Trigonal KCdSbBr6 from first principles

KCdSbBr6 was derived from KCdSbCl6 (P312) by replacing Cl by Br.

Our DFT code relaxed the cell in r2SCAN, with our DFT code's soft PAW datasets, plane waves to 500 eV, Gaussian smearing of 0.02 eV. That geometry also served for the hybrid HSE06 (VASP). A copy was also relaxed with PBEsol (our DFT code).

Computing times, on virtual CPUs of a shared AMD EPYC server
Method | k-points | One run
r2SCAN (our DFT code) | 4×4×4 | 59 s on 1 CPU
PBEsol (our DFT code) | 4×4×4 | 36 s on 1 CPU
LAK (VASP) | 4×4×4 | not given
SCAN+rVV10 (VASP) | 4×4×4 | not given
RS-DDH (VASP) | 3×3×2 | not given
HSE06 (VASP) | 3×3×2 | not given
One run is the wall time to compute the 9-atom cell from scratch, at fixed geometry with those k-points, plus any analysis of its bands, orbitals and charges, which differs between methods. One run of RS-DDH (VASP) leaves out the run for its permittivity.

Spin-orbit coupling is left out of the properties listed below, though the crystal holds Sb. The formation energy's elemental references include the Br2 molecule.

Trigonal, P312 (No. 149), with a = 7.225 Å, c = 7.152 Å
Br 6l (0.0039, 0.3696, 0.274)
K 1a (0, 0, 0)
Cd 1d (1/3, 2/3, 1/2)
Sb 1f (2/3, 1/3, 1/2)

K has 6 Br at 3.30 Å; Cd has 6 Br at 2.79 Å; Sb has 6 Br at 2.82 Å.

At 0 K, r2SCAN finds a vibration that is very soft or unstable.

Band gap (eV): r2SCAN gives 3.24, HSE06 gives 3.73, PBEsol gives 2.91
Formation energy (eV/atom): r2SCAN gives −1.218, PBEsol gives −1.089
Volume per atom (Å³): r2SCAN gives 35.93, PBEsol gives 35.19
Bulk modulus (GPa): PBEsol gives 12
Harmonic-mean electron mass (m_e): r2SCAN gives 1.027
Long-wavelength refractive index: r2SCAN gives 1.90, PBEsol gives 1.97

In r2SCAN the gap is direct; the valence edge is mainly Br p; the conduction edge is mainly Sb p and Br p. Local-orbital LDA in the program CP2K disagrees on the harmonic-mean electron mass, giving 0.723 m_e. PBEsol+D3(BJ) in the program GPAW disagrees on the volume per atom, giving 32.43 Å³.